Crystal record: PdGeTe (Pmn21)

The starting structure is a calculated one from the Alexandria database (agm003285013).

We optimised the atoms and lattice with plane-wave r2SCAN, keeping the symmetry. For comparison we relaxed it with the hybrid HSE06.

Computing times, on virtual CPUs of a shared AMD EPYC server
Method | k-points | One run
r2SCAN | 9×7×6 | 91 s on 1 CPU
r2SCAN+SOC | 9×7×6 | 1.8 min on 2 CPUs
HSE06 | 7×6×5 | 82 s on 4 CPUs
HISS+SOC | 7×6×5 | 4 min on 16 CPUs
One run is the wall time to compute the 6-atom cell from scratch, at fixed geometry with those k-points, plus any analysis of its bands, orbitals and charges, which differs between methods.

The plasma energy is the unscreened one, from the bands' slopes on the Fermi surface, which was sampled on a fine grid of its own, and not on the k-mesh. It is not the plasmon's energy, which is shifted by transitions between bands. Among metals that have been measured, Drude fits to optical data mostly come within 10% of such values for simple and noble metals. They are up to about 40% lower for transition metals and their compounds, and lower still for strongly correlated ones. The mean over directions is a root mean square. The resistivity is only the part that phonons cause in a perfect, ordered crystal, by the Boltzmann equation with harmonic phonons and no thermal expansion. In tests, half of 74 compounds measured 1.1 to 2 times r2SCAN's value, or 1.2 to 2.1 times PBEsol's, in part from their defects. A quarter measured more, carbides often several times as much, and a few about a third less than was computed. The mean over directions is the inverse of the mean conductivity, and is near a polycrystal's value. HSE06 tends to make a metal's bands too wide and its moments too large, so a GGA is often nearer to measurement.

Orthorhombic, Pmn21 (No. 31), with a = 3.919 Å, b = 5.264 Å, c = 6.346 Å
Ge 2a (0, 0.033, 0.360)
Pd 2a (0, 0.228, 0.999)
Te 2a (0, 0.443, 0.619)

At 0 K, r2SCAN finds no imaginary vibration in a supercell of 72 atoms.

Property | Method and value
Formation energy (eV/atom) | r2SCAN gives −0.287, HSE06 gives −0.376
Volume per atom (Å³) | r2SCAN gives 21.82, HSE06 gives 21.50
Resistivity from phonons at 300 K (mean over directions), in μΩ cm | r2SCAN gives 32.3
Drude plasma energy (mean over directions), in eV | r2SCAN gives 3.15

It has no band gap in r2SCAN, and the states at the Fermi level are mainly Te p and Pd d. It has none in HSE06 or HISS+SOC either.